Relaxed structures: YTeF

Films of YTeF with (100) faces were cut to different thicknesses. Each has the bulk's composition, and bare surfaces. Indices refer to the conventional cell of the ordered crystal (P4/nmm). The in-plane lattice was held at the bulk's, and all atoms relaxed.

YTeF (P4/nmm), relaxed in PBE (GPAW):
{"group": "P4/nmm", "origin": 2, "cell": {"a": 4.053, "c": 7.581}, "sites": [["F", "2a", 0.25, 0.75, 0], ["Te", "2c", 0.25, 0.25, 0.3586], ["Y", "2c", 0.25, 0.25, 0.8037]]}

The (100) surface of YTeF (P4/nmm), 6.1 Å film, relaxed in PBE (GPAW):
9
Lattice="4.0525 0 0 0 7.5815 0 0 0 17.0594" pbc="T T F"
F 2.026 6.205 5.313
Te 0 2.938 6.101
Y 0 5.783 6.188
F 0 1.128 8.53
Y 2.026 2.365 8.53
Te 2.026 5.789 8.53
Y 0 5.783 10.871
Te 0 2.938 10.958
F 2.026 6.205 11.746

The (100) surface of YTeF (P4/nmm), 8.1 Å film, relaxed in PBE (GPAW):
12
Lattice="4.0525 0 0 0 7.5815 0 0 0 19.0891" pbc="T T F"
Te 0 3.511 5.641
F 2.026 6.829 6.061
Y 0 6.247 6.812
F 0 0.814 7.331
Y 2.026 2.374 7.599
Te 2.026 5.28 8.978
Te 0 2.301 10.112
Y 0 5.208 11.49
F 2.026 6.768 11.758
Y 2.026 1.335 12.278
F 0 0.752 13.028
Te 2.026 4.071 13.448

The (100) surface of YTeF (P4/nmm), 10.1 Å film, relaxed in PBE (GPAW):
15
Lattice="4.0525 0 0 0 7.5815 0 0 0 21.1188" pbc="T T F"
F 2.026 6.477 5.758
Te 0 2.897 6.105
Y 0 5.941 6.596
F 0 0.156 8.044
Y 2.026 2.033 8.207
Te 2.026 5.053 8.729
F 2.026 0.058 10.559
Te 0 2.43 10.559
Y 0 6.698 10.559
Te 2.026 5.053 12.389
Y 2.026 2.033 12.911
F 0 0.156 13.075
Y 0 5.941 14.522
Te 0 2.897 15.014
F 2.026 6.477 15.361

The (100) surface of YTeF (P4/nmm), 12.2 Å film, relaxed in PBE (GPAW):
18
Lattice="4.0525 0 0 0 7.5815 0 0 0 23.1485" pbc="T T F"
Te 0 3.561 5.591
F 2.026 7.039 5.627
Y 0 6.47 6.402
F 0 0.893 7.365
Y 2.026 2.511 7.612
Te 2.026 5.479 8.547
Te 0 2.803 10.154
Y 0 6.023 10.93
F 2.026 7.382 10.856
Y 2.026 1.558 12.218
F 0 0.199 12.293
Te 2.026 4.778 12.995
Te 0 2.102 14.602
Y 0 5.07 15.537
F 2.026 6.689 15.783
Y 2.026 1.112 16.746
F 0 0.542 17.522
Te 2.026 4.02 17.557
